Relaxed structures: KHF2

In KHF2, every H atom was replaced by Li, Na or Ag. Each began in the structure of KHF2, and the atoms and the lattice relaxed within its symmetry.

KHF2 (R-3m), relaxed in r2SCAN+D4+SOC (our DFT code):
{"group": "R-3m", "cell": {"a": 4.042, "c": 14.315}, "sites": [["F", "6c", 0, 0, 0.4207], ["H", "3b", 0, 0, 0.5], ["K", "3a", 0, 0, 0]]}

KHF2 (R-3m), relaxed in LDA (SIESTA):
{"group": "R-3m", "cell": {"a": 3.937, "c": 13.847}, "sites": [["F", "6c", 0, 0, 0.4175], ["H", "3b", 0, 0, 0.5], ["K", "3a", 0, 0, 0]]}

KLiF2 (R-3m), unstable to distortion according to a learned potential, relaxed in r2SCAN (our DFT code):
{"group": "R-3m", "cell": {"a": 3.857, "c": 18.777}, "sites": [["F", "6c", 0, 0, 0.4101], ["K", "3a", 0, 0, 0], ["Li", "3b", 0, 0, 0.5]]}

KLiF2 (R-3m), unstable to distortion according to a learned potential, relaxed in PBEsol (our DFT code):
{"group": "R-3m", "cell": {"a": 3.872, "c": 18.681}, "sites": [["F", "6c", 0, 0, 0.4096], ["K", "3a", 0, 0, 0], ["Li", "3b", 0, 0, 0.5]]}

KLiF2 (R-3m), unstable to distortion according to a learned potential, relaxed in SCAN+rVV10 (VASP):
{"group": "R-3m", "cell": {"a": 3.8, "c": 18.742}, "sites": [["F", "6c", 0, 0, 0.4101], ["K", "3a", 0, 0, 0], ["Li", "3b", 0, 0, 0.5]]}

KLiF2 (R-3m), unstable to distortion according to a learned potential, relaxed in r2SCAN+D4+SOC (our DFT code):
{"group": "R-3m", "cell": {"a": 3.842, "c": 18.78}, "sites": [["F", "6c", 0, 0, 0.4102], ["K", "3a", 0, 0, 0], ["Li", "3b", 0, 0, 0.5]]}

KLiF2 (R-3m), unstable to distortion according to a learned potential, relaxed in LDA (SIESTA):
{"group": "R-3m", "cell": {"a": 3.717, "c": 18.213}, "sites": [["F", "6c", 0, 0, 0.4079], ["K", "3a", 0, 0, 0], ["Li", "3b", 0, 0, 0.5]]}

KNaF2 (R-3m), unstable to distortion according to a learned potential, relaxed in r2SCAN (our DFT code):
{"group": "R-3m", "cell": {"a": 3.902, "c": 20.815}, "sites": [["F", "6c", 0, 0, 0.4026], ["K", "3a", 0, 0, 0], ["Na", "3b", 0, 0, 0.5]]}

KNaF2 (R-3m), unstable to distortion according to a learned potential, relaxed in PBEsol (our DFT code):
{"group": "R-3m", "cell": {"a": 3.917, "c": 20.725}, "sites": [["F", "6c", 0, 0, 0.4021], ["K", "3a", 0, 0, 0], ["Na", "3b", 0, 0, 0.5]]}

KNaF2 (R-3m), unstable to distortion according to a learned potential, relaxed in SCAN+rVV10 (VASP):
{"group": "R-3m", "cell": {"a": 3.842, "c": 20.77}, "sites": [["F", "6c", 0, 0, 0.4027], ["K", "3a", 0, 0, 0], ["Na", "3b", 0, 0, 0.5]]}

KNaF2 (R-3m), unstable to distortion according to a learned potential, relaxed in r2SCAN+D4+SOC (our DFT code):
{"group": "R-3m", "cell": {"a": 3.889, "c": 20.811}, "sites": [["F", "6c", 0, 0, 0.4027], ["K", "3a", 0, 0, 0], ["Na", "3b", 0, 0, 0.5]]}

KNaF2 (R-3m), unstable to distortion according to a learned potential, relaxed in LDA (SIESTA):
{"group": "R-3m", "cell": {"a": 3.75, "c": 20.216}, "sites": [["F", "6c", 0, 0, 0.4011], ["K", "3a", 0, 0, 0], ["Na", "3b", 0, 0, 0.5]]}

KAgF2 (R-3m), relaxed in SCAN+rVV10 (VASP):
{"group": "R-3m", "cell": {"a": 3.638, "c": 20.875}, "sites": [["Ag", "3b", 0, 0, 0.5], ["F", "6c", 0, 0, 0.403], ["K", "3a", 0, 0, 0]]}

KAgF2 (R-3m), relaxed in r2SCAN+D4+SOC (our DFT code):
{"group": "R-3m", "cell": {"a": 3.698, "c": 20.88}, "sites": [["Ag", "3b", 0, 0, 0.5], ["F", "6c", 0, 0, 0.4025], ["K", "3a", 0, 0, 0]]}

KAgF2 (R-3m), relaxed in LDA (SIESTA):
{"group": "R-3m", "cell": {"a": 3.501, "c": 20.576}, "sites": [["Ag", "3b", 0, 0, 0.5], ["F", "6c", 0, 0, 0.4024], ["K", "3a", 0, 0, 0]]}
